Crystal record: WNi2Au (P4/mmm)

This crystal was modelled from WNi2Cu (P4/mmm) by replacing Cu by Au.

How was it computed?
We optimised the atoms and lattice with plane-wave r2SCAN in our DFT code, keeping the symmetry. For comparison we relaxed it with PBEsol (our DFT code).

Computing times, on virtual CPUs of a shared AMD EPYC server
Method | k-points | One run
r2SCAN (our DFT code) | 13×13×5 | 28 s on 1 CPU
PBEsol (our DFT code) | 13×13×5 | 15 s on 1 CPU
r2SCAN-L (VASP) | 13×13×5 | not given
r2SCAN+rVV10 (our DFT code) | 13×13×5 | 16 s on 1 CPU
HSE06 (our DFT code) | 11×11×4 | 55 s on 2 CPUs
HSE12+SOC (our DFT code) | 11×11×4 | 94 s on 8 CPUs
PBEsol+DMFT (w2dynamics) | 22×22×8 | not given
One run is the wall time to compute the 4-atom cell from scratch, at fixed geometry with those k-points, plus any analysis of its bands, orbitals and charges, which differs between methods. DMFT's k-points and times are for primitive cells, which can have fewer atoms, and one run covers its bands and all the iterations of its loop.

The properties listed below are for a state with no moment on Ni. The plasma energy is the unscreened one, from the bands' slopes on the Fermi surface, which was sampled on a fine grid of its own, and not on the k-mesh. It is not the plasmon's energy, which is shifted by transitions between bands. Among metals that have been measured, Drude fits to optical data mostly come within 10% of such values for simple and noble metals. They are up to about 40% lower for transition metals and their compounds, and lower still for strongly correlated ones. The mean over directions is a root mean square. Spin-orbit coupling can matter with Au and W: in tests on metals with 5d elements, it lowered the plasma energy by 5% typically and 17% at most. The resistivity is only the part that phonons cause in a perfect, ordered crystal, by the Boltzmann equation with harmonic phonons and no thermal expansion. In tests, half of 74 compounds measured 1.1 to 2 times r2SCAN's value, or 1.2 to 2.1 times PBEsol's, in part from their defects. A quarter measured more, carbides often several times as much, and a few about a third less than was computed. Spin-orbit coupling is left out, and can matter with Au or W: in tests with Ta, W, Re, Ir and Pt, leaving it out put the resistivity 4 to 36% low. The mean over directions is the inverse of the mean conductivity, and is near a polycrystal's value.

Where are the atoms?
The crystal is tetragonal (P4/mmm). Its primitive cell in extended XYZ format, in Å:
4
Lattice="2.7109 0 0 0 2.7109 0 0 0 7.3596" pbc="T T T"
Ni 1.355 1.355 1.748
Ni 1.355 1.355 5.612
Au 0 0 3.68
W 0 0 0

What does the calculation predict?
Property | r2SCAN | PBEsol
Formation energy (eV/atom) | 0.070 | 0.001
Volume per atom (Å³) | 13.52 | 13.32
Resistivity from phonons at 300 K (mean over directions), in μΩ cm | 9.26 | 8.64
Drude plasma energy (mean over directions), in eV | 5.90 | 5.85

It has no band gap in r2SCAN, and the states at the Fermi level are mainly Ni d and W d. It has none in HSE06 or HSE12+SOC either. The force field EAM has no result, as it relaxes the parent to another structure. Dynamical mean-field theory (PBEsol+DMFT in w2dynamics; U = 8.5 eV and J = 0.93 eV on Ni d) describes the paramagnet at 600 K. Such results depend on U and J. The paramagnet is a Fermi liquid. It has a mass enhancement of 1.3 and no large unscreened d moment.

What is known of its stability?
At 0 K, r2SCAN finds no imaginary vibration in a supercell of 200 atoms. In r2SCAN it is unstable against its elements.